Na2CdZnP2 (P-6m2)

This crystal was built from K2CdZnP2 (P-6m2) by replacing K by Na.

We optimised the atoms and lattice with plane-wave HSE06 in VASP, keeping the symmetry. We then ran TASK (GPAW) on the result. For comparison we relaxed it with r2SCAN (VASP) and the machine-learned potential PET-OMat-S.

Computing times, on virtual CPUs of a shared Intel Xeon server
Method | k-points | One run
HSE06 (VASP) | 4×4×2 | not given
r2SCAN (VASP) | 8×8×3 | not given
TASK (GPAW) | 8×8×3 | 71 s on 2 CPUs
MS2 (GPAW) | 8×8×3 | 1.8 min on 2 CPUs
N12-SX (VASP) | 4×4×2 | not given
PET-OMat-S | n/a | under 1 s on 1 CPU
One run is the wall time to compute the 6-atom cell from scratch, at fixed geometry with those k-points, plus any analysis of its bands, orbitals and charges, which differs between methods. Semilocal runs correct the energies, forces and stresses of HSE06 (VASP) for a coarse k-mesh, and a single run's time leaves them out.

The formation energy's elemental references include orthorhombic P. TASK is a meta-GGA for band gaps, whose exchange depends strongly on the kinetic energy density, with LDA correlation. The HSE06 k-mesh is coarse, which can put its gap about 0.05 eV off.

Property | Method and value
Band gap (eV) | HSE06 gives 1.05, r2SCAN gives 0.74, TASK gives 1.38
Formation energy (eV/atom) | HSE06 gives −0.369, r2SCAN gives −0.429, PET-OMat-S gives −0.321
Volume per atom (Å³) | HSE06 gives 21.77, r2SCAN gives 21.30, PET-OMat-S gives 22.47
Bulk modulus (GPa) | PET-OMat-S gives 34
Harmonic-mean electron mass (m_e) | r2SCAN gives 0.116, TASK gives 0.160
Shear modulus (GPa) | PET-OMat-S gives 20

In HSE06 the gap is direct; the valence edge is mainly P p; the conduction edge is mainly P s and Zn s. All-electron LDA (VWN) in the program FLEUR disagrees on the band gap, giving 0.08 eV. PBEsol in the program VASP disagrees on the band gap, giving 0.27 eV.

At 0 K, PBEsol in the program VASP finds it unstable, with imaginary vibration at the zone centre (down to 26i cm⁻¹).

The crystal is hexagonal (P-6m2). Its primitive cell in POSCAR format:
Na2CdZnP2
1.0
4.2164 0 0
-2.1082 3.6515 0
0 0 8.4842
P Na Zn Cd
2 2 1 1
Direct
0.3333 0.6667 0.5
0.6667 0.3333 0
0 0 0.2533
0 0 0.7467
0.6667 0.3333 0.5
0.3333 0.6667 0